Relaxed structures: NiRhPdGa

Biaxial strain was applied to NiRhPdGa in the (001) plane. Positive strain is tensile. The atoms and the rest of the lattice relaxed, so that the only stress is the imposed one.

NiRhPdGa (F-43m), spin-polarized, relaxed in PBEsol (VASP):
{"group": "F-43m", "cell": {"a": 5.927}, "sites": [["Ga", "4b", 0, 0, 0.5], ["Ni", "4a", 0, 0, 0], ["Pd", "4c", 0.25, 0.25, 0.25], ["Rh", "4d", 0.25, 0.25, 0.75]]}

NiRhPdGa (F-43m), -2% biaxial strain in the (001) plane, spin-polarized, relaxed in PBEsol (VASP):
{"group": "I-4m2", "cell": {"a": 4.107, "c": 6.153}, "sites": [["Ga", "2b", 0, 0, 0.5], ["Ni", "2a", 0, 0, 0], ["Pd", "2c", 0, 0.5, 0.25], ["Rh", "2d", 0, 0.5, 0.75]]}

NiRhPdGa (F-43m), -2% biaxial strain in the (001) plane, spin-polarized, relaxed in LDA (Quantum ESPRESSO):
{"group": "I-4m2", "cell": {"a": 4.07, "c": 6.096}, "sites": [["Ga", "2b", 0, 0, 0.5], ["Ni", "2a", 0, 0, 0], ["Pd", "2c", 0, 0.5, 0.25], ["Rh", "2d", 0, 0.5, 0.75]]}

NiRhPdGa (F-43m), -1% biaxial strain in the (001) plane, spin-polarized, relaxed in PBEsol (VASP):
{"group": "I-4m2", "cell": {"a": 4.149, "c": 6.034}, "sites": [["Ga", "2b", 0, 0, 0.5], ["Ni", "2a", 0, 0, 0], ["Pd", "2c", 0, 0.5, 0.25], ["Rh", "2d", 0, 0.5, 0.75]]}

NiRhPdGa (F-43m), -1% biaxial strain in the (001) plane, spin-polarized, relaxed in LDA (Quantum ESPRESSO):
{"group": "I-4m2", "cell": {"a": 4.112, "c": 5.978}, "sites": [["Ga", "2b", 0, 0, 0.5], ["Ni", "2a", 0, 0, 0], ["Pd", "2c", 0, 0.5, 0.25], ["Rh", "2d", 0, 0.5, 0.75]]}

NiRhPdGa (F-43m), +1% biaxial strain in the (001) plane, spin-polarized, relaxed in PBEsol (VASP):
{"group": "I-4m2", "cell": {"a": 4.233, "c": 5.83}, "sites": [["Ga", "2b", 0, 0, 0.5], ["Ni", "2a", 0, 0, 0], ["Pd", "2d", 0, 0.5, 0.75], ["Rh", "2c", 0, 0.5, 0.25]]}

NiRhPdGa (F-43m), +1% biaxial strain in the (001) plane, spin-polarized, relaxed in LDA (Quantum ESPRESSO):
{"group": "I-4m2", "cell": {"a": 4.195, "c": 5.777}, "sites": [["Ga", "2b", 0, 0, 0.5], ["Ni", "2a", 0, 0, 0], ["Pd", "2d", 0, 0.5, 0.75], ["Rh", "2c", 0, 0.5, 0.25]]}

NiRhPdGa (F-43m), +2% biaxial strain in the (001) plane, spin-polarized, relaxed in PBEsol (VASP):
{"group": "I-4m2", "cell": {"a": 4.275, "c": 5.739}, "sites": [["Ga", "2b", 0, 0, 0.5], ["Ni", "2a", 0, 0, 0], ["Pd", "2c", 0, 0.5, 0.25], ["Rh", "2d", 0, 0.5, 0.75]]}

NiRhPdGa (F-43m), +2% biaxial strain in the (001) plane, spin-polarized, relaxed in LDA (Quantum ESPRESSO):
{"group": "I-4m2", "cell": {"a": 4.236, "c": 5.688}, "sites": [["Ga", "2b", 0, 0, 0.5], ["Ni", "2a", 0, 0, 0], ["Pd", "2d", 0, 0.5, 0.75], ["Rh", "2c", 0, 0.5, 0.25]]}

NiRhPdGa (F-43m), +2% biaxial strain in the (001) plane, other dimensions held, spin-polarized, relaxed in PBEsol (VASP):
{"group": "I-4m2", "cell": {"a": 4.275, "c": 5.927}, "sites": [["Ga", "2b", 0, 0, 0.5], ["Ni", "2a", 0, 0, 0], ["Pd", "2c", 0, 0.5, 0.25], ["Rh", "2d", 0, 0.5, 0.75]]}

NiRhPdGa (F-43m), +2% biaxial strain in the (001) plane, other dimensions held, spin-polarized, relaxed in LDA (Quantum ESPRESSO):
{"group": "I-4m2", "cell": {"a": 4.236, "c": 5.873}, "sites": [["Ga", "2b", 0, 0, 0.5], ["Ni", "2a", 0, 0, 0], ["Pd", "2d", 0, 0.5, 0.75], ["Rh", "2c", 0, 0.5, 0.25]]}
